Relaxed structures: InGaO3

Films of InGaO3 with (10-10) faces were cut to different thicknesses. Each has the bulk's composition, and bare surfaces. The in-plane lattice was held at the bulk's, and all atoms relaxed.

InGaO3 (P63/mmc), relaxed in LDA (Quantum ESPRESSO):
{"group": "P6_3/mmc", "cell": {"a": 3.293, "c": 11.923}, "sites": [["Ga", "2c", "1/3", "2/3", 0.25], ["In", "2a", 0, 0, 0], ["O", "2b", 0, 0, 0.25], ["O", "4f", "1/3", "2/3", 0.087]]}

The (10-10) surface of InGaO3 (P63/mmc), 5.7 Å film, relaxed in LDA (Quantum ESPRESSO):
20
Lattice="3.2927 0 0 0 11.9228 0 0 0 17.7628" pbc="T T F"
O 0 1.23 6.526
O 0 4.731 6.526
Ga 0 2.981 7.038
O 1.646 8.942 7.134
In 1.646 0.262 7.501
In 1.646 5.699 7.501
O 1.646 2.981 7.938
Ga 0 8.942 7.869
O 0 6.883 8.163
O 0 11.001 8.163
O 1.646 0.922 9.6
O 1.646 5.04 9.6
O 0 8.942 9.825
Ga 1.646 2.981 9.894
In 0 6.224 10.262
In 0 11.66 10.262
O 0 2.981 10.629
Ga 1.646 8.942 10.725
O 1.646 7.192 11.236
O 1.646 10.693 11.236

The (10-10) surface of InGaO3 (P63/mmc), 5.7 Å film, relaxed in PBEsol (SIESTA):
20
Lattice="3.3595 0 0 0 12.0533 0 0 0 17.7628" pbc="T T F"
O 0 1.243 6.447
O 0 4.784 6.447
Ga 0 3.013 6.993
O 1.68 9.04 7.107
In 1.68 0.279 7.476
In 1.68 5.748 7.476
O 1.68 3.013 7.905
Ga 0 9.04 7.859
O 0 6.959 8.151
O 0 11.12 8.151
O 1.68 0.933 9.612
O 1.68 5.094 9.612
Ga 1.68 3.013 9.904
O 0 9.04 9.858
In 0 6.305 10.287
In 0 11.775 10.287
O 0 3.013 10.656
Ga 1.68 9.04 10.77
O 1.68 7.269 11.316
O 1.68 10.811 11.316

The (10-10) surface of InGaO3 (P63/mmc), 8.6 Å film, relaxed in LDA (Quantum ESPRESSO):
30
Lattice="3.2927 0 0 0 11.9228 0 0 0 20.6205" pbc="T T F"
O 0 1.188 6.448
O 0 4.773 6.448
Ga 0 2.981 6.842
O 1.646 8.942 7.355
In 1.646 0.213 7.457
In 1.646 5.748 7.457
O 1.646 2.981 7.742
Ga 0 8.942 8.109
O 0 6.842 8.249
O 0 11.042 8.249
O 1.646 1.069 9.466
O 1.646 4.893 9.466
Ga 1.646 2.981 9.673
O 0 8.942 10.046
In 0 0 10.31
In 0 5.961 10.31
O 0 2.981 10.574
Ga 1.646 8.942 10.948
O 1.646 7.03 11.155
O 1.646 10.854 11.155
O 0 0.881 12.371
O 0 5.081 12.371
Ga 0 2.981 12.512
O 1.646 8.942 12.879
In 1.646 6.174 13.164
In 1.646 11.71 13.164
O 1.646 2.981 13.266
Ga 0 8.942 13.778
O 0 7.149 14.173
O 0 10.735 14.173

The (10-10) surface of InGaO3 (P63/mmc), 8.6 Å film, relaxed in PBEsol (SIESTA):
30
Lattice="3.3595 0 0 0 12.0533 0 0 0 20.6205" pbc="T T F"
O 0 1.201 6.338
O 0 4.826 6.338
Ga 0 3.013 6.773
O 1.68 9.04 7.303
In 1.68 0.231 7.4
In 1.68 5.796 7.4
O 1.68 3.013 7.687
Ga 0 9.04 8.076
O 0 6.912 8.212
O 0 11.168 8.212
O 1.68 1.083 9.45
O 1.68 4.943 9.45
Ga 1.68 3.013 9.663
O 0 9.04 10.049
In 0 0 10.31
In 0 6.027 10.31
O 0 3.013 10.571
Ga 1.68 9.04 10.958
O 1.68 7.11 11.17
O 1.68 10.97 11.17
O 0 0.886 12.408
O 0 5.141 12.408
Ga 0 3.013 12.544
O 1.68 9.04 12.934
In 1.68 6.257 13.221
In 1.68 11.823 13.221
O 1.68 3.013 13.318
Ga 0 9.04 13.848
O 0 7.227 14.283
O 0 10.852 14.283

The (10-10) surface of InGaO3 (P63/mmc), 11.4 Å film, relaxed in LDA (Quantum ESPRESSO):
40
Lattice="3.2927 0 0 0 11.9228 0 0 0 23.4782" pbc="T T F"
O 0 1.177 6.431
O 0 4.785 6.431
Ga 0 2.981 6.793
In 1.646 0.201 7.448
In 1.646 5.76 7.448
O 1.646 8.942 7.428
O 1.646 2.981 7.684
Ga 0 8.942 8.184
O 0 6.852 8.251
O 0 11.032 8.251
O 1.646 1.059 9.438
O 1.646 4.902 9.438
Ga 1.646 2.981 9.59
O 0 8.942 10.14
In 0 5.996 10.295
In 0 11.888 10.295
O 0 2.981 10.482
Ga 1.646 8.942 11.082
O 1.646 6.997 11.222
O 1.646 10.887 11.222
O 0 1.036 12.256
O 0 4.925 12.256
Ga 0 2.981 12.396
O 1.646 8.942 12.996
In 1.646 0.035 13.183
In 1.646 5.927 13.183
O 1.646 2.981 13.338
Ga 0 8.942 13.888
O 0 7.021 14.041
O 0 10.863 14.041
O 1.646 0.891 15.228
O 1.646 5.07 15.228
Ga 1.646 2.981 15.295
O 0 8.942 15.795
In 0 6.163 16.031
In 0 11.721 16.031
O 0 2.981 16.05
Ga 1.646 8.942 16.686
O 1.646 7.138 17.047
O 1.646 10.746 17.047

The (10-10) surface of InGaO3 (P63/mmc), 11.4 Å film, relaxed in PBEsol (SIESTA):
40
Lattice="3.3595 0 0 0 12.0533 0 0 0 23.4782" pbc="T T F"
O 0 1.19 6.294
O 0 4.837 6.294
Ga 0 3.013 6.696
O 1.68 9.04 7.348
In 1.68 0.219 7.363
In 1.68 5.807 7.363
O 1.68 3.013 7.604
Ga 0 9.04 8.124
O 0 6.924 8.183
O 0 11.156 8.183
O 1.68 1.073 9.395
O 1.68 4.954 9.395
Ga 1.68 3.013 9.552
O 0 9.04 10.12
In 0 6.065 10.266
In 0 12.015 10.266
O 0 3.013 10.452
Ga 1.68 9.04 11.076
O 1.68 7.073 11.217
O 1.68 11.007 11.217
O 0 1.047 12.261
O 0 4.98 12.261
Ga 0 3.013 12.402
O 1.68 9.04 13.026
In 1.68 0.038 13.212
In 1.68 5.988 13.212
O 1.68 3.013 13.359
Ga 0 9.04 13.927
O 0 7.099 14.083
O 0 10.981 14.083
O 1.68 0.897 15.295
O 1.68 5.129 15.295
Ga 1.68 3.013 15.355
O 0 9.04 15.874
O 0 3.013 16.131
In 0 6.246 16.116
In 0 11.834 16.116
Ga 1.68 9.04 16.782
O 1.68 7.217 17.184
O 1.68 10.863 17.184
